Relaxed structures: VZr

A uniaxial stress strained VZr along [001]. Positive strain is tensile. The atoms and the rest of the lattice relaxed, so that the only stress is the imposed one.

VZr (Pm-3m), spin-polarized, relaxed in PBEsol (ABINIT):
{"group": "Pm-3m", "cell": {"a": 3.318}, "sites": [["V", "1b", 0.5, 0.5, 0.5], ["Zr", "1a", 0, 0, 0]]}

VZr (Pm-3m), -1.2% uniaxial strain along [001], spin-polarized, relaxed in PBEsol (ABINIT):
{"group": "P4/mmm", "cell": {"a": 3.333, "c": 3.278}, "sites": [["V", "1d", 0.5, 0.5, 0.5], ["Zr", "1a", 0, 0, 0]]}

VZr (Pm-3m), +1.2% uniaxial strain along [001], spin-polarized, relaxed in PBEsol (ABINIT):
{"group": "P4/mmm", "cell": {"a": 3.303, "c": 3.357}, "sites": [["V", "1d", 0.5, 0.5, 0.5], ["Zr", "1a", 0, 0, 0]]}

VZr (Pm-3m), +2.4% uniaxial strain along [001], spin-polarized, relaxed in PBEsol (ABINIT):
{"group": "P4/mmm", "cell": {"a": 3.288, "c": 3.397}, "sites": [["V", "1d", 0.5, 0.5, 0.5], ["Zr", "1a", 0, 0, 0]]}

VZr (Pm-3m), +2.4% uniaxial strain along [001], other dimensions held, spin-polarized, relaxed in PBEsol (ABINIT):
{"group": "P4/mmm", "cell": {"a": 3.318, "c": 3.397}, "sites": [["V", "1d", 0.5, 0.5, 0.5], ["Zr", "1a", 0, 0, 0]]}
